Computed properties of LiRbK2OI2 (I4mm)

This crystal was derived from CsRbK2OI2 (I4mm) by replacing Cs by Li.

Method
The geometry is from HSE06 (VASP, 520 eV cutoff) under symmetry constraints. Values from r2SCAN (VASP) and the machine-learned potential SevenNet-l3i5 follow a separate relaxation.

Computing times, on virtual CPUs of a shared Intel Xeon server
Method | k-points | One run
HSE06 (VASP) | 3×3×3 | 5.2 min on 4 CPUs
r2SCAN (VASP) | 5×5×5 | 3.9 min on 1 CPU
SCAN+rVV10 (VASP) | 5×5×5 | 3.1 min on 2 CPUs
rSCAN (VASP) | 5×5×5 | 4.2 min on 1 CPU
PBEsol0 (VASP) | 3×3×3 | 4.3 min on 2 CPUs
SevenNet-l3i5 | n/a | under 1 s on 1 CPU
One run is the wall time to compute the 7-atom cell from scratch, at fixed geometry with those k-points, plus any analysis of its bands, orbitals and charges, which differs between methods. Semilocal runs correct the energies, forces and stresses of HSE06 (VASP) for a coarse k-mesh, and a single run's time leaves them out.

A machine-learned potential finds that this structure, once disturbed, distorts and gains at least 19 meV per atom. Spin-orbit coupling is left out of the properties listed below, though the crystal holds I. The formation energy's elemental references include the I2 molecule. The HSE06 k-mesh is coarse, which can put its gap about 0.05 eV off.

Structure
{"space_group": "I4mm (No. 107)", "abc_angstrom": [5.358, 5.358, 17.28], "angles": [90, 90, 90], "sites": [["O", "2a", 0, 0, 0.8658], ["K", "4b", 0, 0.5, 0.3571], ["Rb", "2a", 0, 0, 0.7014], ["I", "2a", 0, 0, 0.4937], ["I", "2a", 0, 0, 0.2073], ["Li", "2a", 0, 0, 0.9654]]}

Rb has 5 I at 3.59 to 3.79 and 1 O at 2.84 Å; K has 4 I at 3.57 to 3.73 and 2 O at 2.68 Å.

Stability
At 0 K, PBEsol in the program VASP finds it unstable, with imaginary vibration at the zone centre (down to 35i cm⁻¹).

Properties
Property | HSE06 | r2SCAN | SevenNet-l3i5
Band gap (eV) | 3.01 | 2.31 | n/a
Formation energy (eV/atom) | −1.426 | −1.571 | −1.376
Volume per atom (Å³) | 35.44 | 34.51 | 34.61
Harmonic-mean electron mass (m_e) | n/a | 0.386 | n/a
Highest TO phonon at Γ (cm⁻¹) | n/a | n/a | 699

In HSE06 the gap is direct; the valence edge is mainly O p. Local-orbital LDA in the program SIESTA disagrees on the volume per atom, giving 30.26 Å³.